Relaxed structures: InGa2AlAs4

One point defect at a time was put into InGa2AlAs4: Al vacancy; As vacancy; Li interstitial. The perfect cell has 32 atoms. Its lattice was held, and the atoms relaxed.

A neutral Al vacancy in InGa2AlAs4 (I-42m), 32-atom cell, relaxed in r2SCAN:
{"group": "I-4m2", "cell": {"a": 8.168, "c": 23.125}, "sites": [["Al", "2b", 0, 0, 0.5], ["Al", "2c", 0, 0.5, 0.25], ["Al", "2d", 0, 0.5, 0.75], ["As", "8i", 0, 0.2151, 0.9395], ["As", "8i", 0, 0.2404, 0.4357], ["As", "8i", 0, 0.2618, 0.1852], ["As", "8i", 0, 0.2639, 0.6835], ["Ga", "16j", 0.2442, 0.2472, 0.8774], ["In", "4e", 0, 0, 0.2513], ["In", "4f", 0, 0.5, 0.5039]]}

A neutral Al vacancy in InGa2AlAs4 (I-42m), 32-atom cell, relaxed in PBEsol:
{"group": "I-4m2", "cell": {"a": 8.151, "c": 23.097}, "sites": [["Al", "2b", 0, 0, 0.5], ["Al", "2c", 0, 0.5, 0.25], ["Al", "2d", 0, 0.5, 0.75], ["As", "8i", 0, 0.206, 0.9421], ["As", "8i", 0, 0.242, 0.4359], ["As", "8i", 0, 0.2603, 0.1852], ["As", "8i", 0, 0.2648, 0.6824], ["Ga", "16j", 0.242, 0.2461, 0.8783], ["In", "4e", 0, 0, 0.2525], ["In", "4f", 0, 0.5, 0.5051]]}

A neutral As vacancy in InGa2AlAs4 (I-42m), 32-atom cell, spin-polarized, relaxed in r2SCAN:
31
Lattice="5.7754 5.7754 0 -5.7754 5.7754 0 0 5.7754 11.5627" pbc="T T T"
In -2.901 8.649 0.042
In 2.868 8.643 -0.001
Al -0.071 5.705 0.118
As 4.369 7.085 1.485
As 1.309 10.144 1.485
As 1.293 4.261 1.618
As -1.514 7.068 1.618
Ga 2.83 5.72 2.879
Ga -0.056 8.605 2.879
Ga -0.078 2.692 3.079
Ga -3.083 5.697 3.079
As -1.555 4.22 4.323
As 1.531 7.307 4.276
As -1.416 10.134 4.271
In 0.443 11.994 5.148
In 0.001 5.776 5.729
Al 2.885 8.66 5.862
Al -2.561 8.989 6.058
As 1.432 10.185 7.117
As -1.366 12.983 7.117
As -1.496 7.254 7.324
As -4.297 10.055 7.324
Ga 0.043 8.752 8.621
Ga -2.799 11.593 8.621
Ga 2.803 11.509 8.672
Ga -0.042 14.354 8.672
As 1.401 7.176 10.001
As 4.371 10.146 10.037
As -1.384 10.167 10.073
As 1.313 12.864 10.13
Al -0.009 5.766 11.501

A neutral As vacancy in InGa2AlAs4 (I-42m), 32-atom cell, spin-polarized, relaxed in PBEsol:
31
Lattice="5.7634 5.7634 0 -5.7634 5.7634 0 0 5.7634 11.5484" pbc="T T T"
In -2.897 8.629 0.039
In 2.865 8.629 0.007
Al -0.073 5.691 0.129
As 4.364 7.069 1.487
As 1.306 10.127 1.487
As 1.293 4.242 1.625
As -1.521 7.056 1.625
Ga 2.829 5.704 2.88
Ga -0.06 8.592 2.88
Ga -0.065 2.677 3.083
Ga -3.087 5.698 3.083
As -1.552 4.212 4.315
As 1.532 7.295 4.269
As -1.393 10.133 4.278
In 0.467 11.994 5.138
In 0.002 5.766 5.719
Al 2.88 8.643 5.865
Al -2.579 8.947 6.03
As 1.412 10.18 7.096
As -1.347 12.939 7.096
As -1.496 7.227 7.318
As -4.3 10.031 7.318
Ga 0.034 8.737 8.598
Ga -2.789 11.561 8.598
Ga 2.789 11.481 8.664
Ga -0.046 14.316 8.664
As 1.403 7.167 9.972
As 4.357 10.12 10.023
As -1.382 10.144 10.061
As 1.311 12.838 10.129
Al -0.005 5.759 11.477

A neutral Li interstitial in InGa2AlAs4 (I-42m), 32-atom cell, relaxed in r2SCAN:
33
Lattice="5.7754 5.7754 0 -5.7754 5.7754 0 0 5.7754 11.5627" pbc="T T T"
In 2.888 2.975 0.017
Al 0 5.863 0.031
In -2.888 2.975 0.104
As 1.371 4.492 1.503
As -1.371 7.234 1.503
As 4.423 7.215 1.522
As 1.352 10.286 1.522
Ga 0.003 2.984 2.891
Ga -2.879 5.866 2.891
Ga 2.879 5.86 2.891
Ga -0.003 8.742 2.891
As -1.514 4.349 4.277
As -4.237 7.401 4.263
As 1.514 7.377 4.277
As -1.538 10.1 4.263
Al 2.888 8.751 5.744
In 0 11.638 5.669
In 0 5.863 5.772
Al -2.888 8.751 5.79
As -1.513 7.376 7.27
As -4.262 10.125 7.27
As 1.522 10.117 7.268
As -1.522 13.16 7.268
Li 0 11.638 8.583
Ga -0.004 8.701 8.678
Ga -2.938 11.634 8.678
Ga 2.938 11.642 8.678
Ga 0.004 14.576 8.678
As 1.374 7.237 10.082
As -1.399 10.239 10.096
As 4.401 10.264 10.082
As 1.399 13.038 10.096
Al 0 5.863 11.561

A neutral Li interstitial in InGa2AlAs4 (I-42m), 32-atom cell, relaxed in PBEsol:
33
Lattice="5.7634 5.7634 0 -5.7634 5.7634 0 0 5.7634 11.5484" pbc="T T T"
In 2.882 2.969 0.019
Al 0 5.851 0.025
In -2.882 2.969 0.115
As 1.37 4.481 1.502
As -1.37 7.221 1.502
As 4.416 7.198 1.524
As 1.348 10.266 1.524
Ga 0.005 2.977 2.887
Ga 2.873 5.846 2.887
Ga -2.873 5.855 2.887
Ga -0.005 8.724 2.887
As -1.506 4.345 4.268
As -4.231 7.383 4.257
As 1.506 7.356 4.268
As -1.533 10.081 4.257
Al 2.882 8.732 5.73
In 0 11.614 5.668
In 0 5.851 5.767
Al -2.882 8.732 5.785
As -1.508 7.359 7.263
As -4.256 10.106 7.263
As 1.519 10.095 7.258
As -1.519 13.133 7.258
Li 0 11.614 8.573
Ga -0.004 8.687 8.667
Ga -2.927 11.61 8.667
Ga 2.927 11.618 8.667
Ga 0.004 14.541 8.667
As 1.376 7.227 10.067
As -1.404 10.211 10.085
As 4.387 10.238 10.067
As 1.404 13.018 10.085
Al 0 5.851 11.541

A neutral Li interstitial in InGa2AlAs4 (I-42m), 32-atom cell, relaxed in r2SCAN+D3(BJ)-ATM:
33
Lattice="5.7553 5.7553 0 -5.7553 5.7553 0 0 5.7553 11.5141" pbc="T T T"
In 2.878 2.965 0.017
Al 0 5.843 0.03
In -2.878 2.965 0.104
As 1.366 4.476 1.497
As -1.366 7.209 1.497
As 4.408 7.19 1.516
As 1.347 10.25 1.516
Ga 0.003 2.974 2.879
Ga -2.869 5.846 2.879
Ga 2.869 5.839 2.879
Ga -0.003 8.711 2.879
As -4.222 7.376 4.245
As -1.533 10.065 4.245
As -1.508 4.334 4.26
As 1.508 7.351 4.26
In 0 11.598 5.645
In 0 5.843 5.749
Al 2.878 8.72 5.72
Al -2.878 8.72 5.766
As -1.509 7.352 7.24
As -4.246 10.089 7.24
As 1.517 10.081 7.237
As -1.517 13.115 7.237
Li 0 11.598 8.547
Ga -0.004 8.672 8.641
Ga -2.926 11.594 8.641
Ga 2.926 11.602 8.641
Ga 0.004 14.524 8.641
As 1.37 7.212 10.038
As 4.386 10.228 10.038
As -1.395 10.203 10.055
As 1.395 12.993 10.055
Al 0 5.843 11.512
